Relaxed structures: MgB2

In MgB2, every Mg atom was replaced by Sc or Lu. Each began in the structure of MgB2, and the atoms and the lattice relaxed within its symmetry.

LuB2 (P6/mmm), held on the lattice of MgB2, relaxed in PBEsol (our DFT code):
{"group": "P6/mmm", "cell": {"a": 3.061, "c": 3.505}, "sites": [["B", "2d", "1/3", "2/3", 0.5], ["Lu", "1a", 0, 0, 0]]}

LuB2 (P6/mmm), held on the lattice of MgB2, relaxed in PBE (GPAW):
{"group": "P6/mmm", "cell": {"a": 3.073, "c": 3.524}, "sites": [["B", "2d", "1/3", "2/3", 0.5], ["Lu", "1a", 0, 0, 0]]}

LuB2 (P6/mmm), held on the lattice of MgB2, relaxed in r2SCAN (our DFT code):
{"group": "P6/mmm", "cell": {"a": 3.066, "c": 3.518}, "sites": [["B", "2d", "1/3", "2/3", 0.5], ["Lu", "1a", 0, 0, 0]]}
